Relaxed structures: NaZnP

In NaZnP, one Zn atom in 8 was replaced by Li, Al or Ga. All runs used one cell of 24 atoms, in which the atoms and the lattice relaxed.

NaZnP (P63/mmc), relaxed in r2SCAN:
{"group": "P6_3/mmc", "cell": {"a": 4.007, "c": 8.583}, "sites": [["Na", "2a", 0, 0, 0], ["P", "2c", "1/3", "2/3", 0.25], ["Zn", "2d", "1/3", "2/3", 0.75]]}

NaZnP (P63/mmc), relaxed in r2SCAN+D4:
{"group": "P6_3/mmc", "cell": {"a": 4.0, "c": 8.48}, "sites": [["Na", "2a", 0, 0, 0], ["P", "2c", "1/3", "2/3", 0.25], ["Zn", "2d", "1/3", "2/3", 0.75]]}

Li substituting for Zn in NaZnP (P63/mmc), 1 in 8, spin-polarized, relaxed in r2SCAN:
{"group": "P-6m2", "cell": {"a": 8.012, "c": 8.586}, "sites": [["Li", "1a", 0, 0, 0], ["Na", "2h", "1/3", "2/3", 0.2416], ["Na", "6n", 0.3287, 0.1644, 0.2414], ["P", "1b", 0, 0, 0.5], ["P", "1e", "2/3", "1/3", 0], ["P", "3j", 0.1675, 0.3349, 0], ["P", "3k", 0.5001, 0.0003, 0.5], ["Zn", "1f", "2/3", "1/3", 0.5], ["Zn", "3j", 0.0048, 0.5024, 0], ["Zn", "3k", 0.1669, 0.3339, 0.5]]}

Li substituting for Zn in NaZnP (P63/mmc), 1 in 8, spin-polarized, relaxed in PBEsol:
{"group": "P-6m2", "cell": {"a": 7.982, "c": 8.565}, "sites": [["Li", "1a", 0, 0, 0], ["Na", "2h", "1/3", "2/3", 0.2413], ["Na", "6n", 0.3286, 0.1643, 0.2411], ["P", "1b", 0, 0, 0.5], ["P", "1e", "2/3", "1/3", 0], ["P", "3j", 0.1671, 0.3342, 0], ["P", "3k", 0.5001, 0.0003, 0.5], ["Zn", "1f", "2/3", "1/3", 0.5], ["Zn", "3j", 0.0047, 0.5024, 0], ["Zn", "3k", 0.1669, 0.3338, 0.5]]}

Al substituting for Zn in NaZnP (P63/mmc), 1 in 8, spin-polarized, relaxed in r2SCAN:
{"group": "P-6m2", "cell": {"a": 8.0, "c": 8.76}, "sites": [["Al", "1a", 0, 0, 0], ["Na", "2h", "1/3", "2/3", 0.2549], ["Na", "6n", 0.3361, 0.1681, 0.2561], ["P", "1b", 0, 0, 0.5], ["P", "1e", "2/3", "1/3", 0], ["P", "3j", 0.1677, 0.3353, 0], ["P", "3k", 0.5001, 0.0001, 0.5], ["Zn", "1f", "2/3", "1/3", 0.5], ["Zn", "3j", 0.5013, 0.0025, 0], ["Zn", "3k", 0.1666, 0.3332, 0.5]]}

Al substituting for Zn in NaZnP (P63/mmc), 1 in 8, spin-polarized, relaxed in PBEsol:
{"group": "P-6m2", "cell": {"a": 7.98, "c": 8.725}, "sites": [["Al", "1a", 0, 0, 0], ["Na", "2h", "1/3", "2/3", 0.256], ["Na", "6n", 0.3384, 0.1692, 0.2572], ["P", "1b", 0, 0, 0.5], ["P", "1e", "2/3", "1/3", 0], ["P", "3j", 0.1677, 0.3353, 0], ["P", "3k", 0.5, 0.0001, 0.5], ["Zn", "1f", "2/3", "1/3", 0.5], ["Zn", "3j", 0.5016, 0.0031, 0], ["Zn", "3k", 0.1665, 0.3331, 0.5]]}

Ga substituting for Zn in NaZnP (P63/mmc), 1 in 8, spin-polarized, relaxed in r2SCAN:
{"group": "P-6m2", "cell": {"a": 8.01, "c": 8.721}, "sites": [["Ga", "1a", 0, 0, 0], ["Na", "2h", "1/3", "2/3", 0.2546], ["Na", "6n", 0.3319, 0.166, 0.2538], ["P", "1b", 0, 0, 0.5], ["P", "1e", "2/3", "1/3", 0], ["P", "3j", 0.1686, 0.3373, 0], ["P", "3k", 0.5001, 0.0002, 0.5], ["Zn", "1f", "2/3", "1/3", 0.5], ["Zn", "3j", 0.5011, 0.0023, 0], ["Zn", "3k", 0.1667, 0.3334, 0.5]]}

Ga substituting for Zn in NaZnP (P63/mmc), 1 in 8, spin-polarized, relaxed in PBEsol:
{"group": "P-6m2", "cell": {"a": 7.984, "c": 8.7}, "sites": [["Ga", "1a", 0, 0, 0], ["Na", "2h", "1/3", "2/3", 0.2558], ["Na", "6n", 0.3345, 0.1673, 0.2555], ["P", "1b", 0, 0, 0.5], ["P", "1e", "2/3", "1/3", 0], ["P", "3j", 0.1684, 0.3367, 0], ["P", "3k", 0.5001, 0.0002, 0.5], ["Zn", "1f", "2/3", "1/3", 0.5], ["Zn", "3j", 0.5015, 0.0029, 0], ["Zn", "3k", 0.1667, 0.3333, 0.5]]}

Ga substituting for Zn in NaZnP (P63/mmc), 1 in 8, spin-polarized, relaxed in r2SCAN+D4:
{"group": "P-6m2", "cell": {"a": 7.995, "c": 8.612}, "sites": [["Ga", "1a", 0, 0, 0], ["Na", "2h", "1/3", "2/3", 0.2545], ["Na", "6n", 0.3321, 0.166, 0.2538], ["P", "1b", 0, 0, 0.5], ["P", "1e", "2/3", "1/3", 0], ["P", "3j", 0.1687, 0.3373, 0], ["P", "3k", 0.5001, 0.0002, 0.5], ["Zn", "1f", "2/3", "1/3", 0.5], ["Zn", "3j", 0.5011, 0.0022, 0], ["Zn", "3k", 0.1667, 0.3334, 0.5]]}
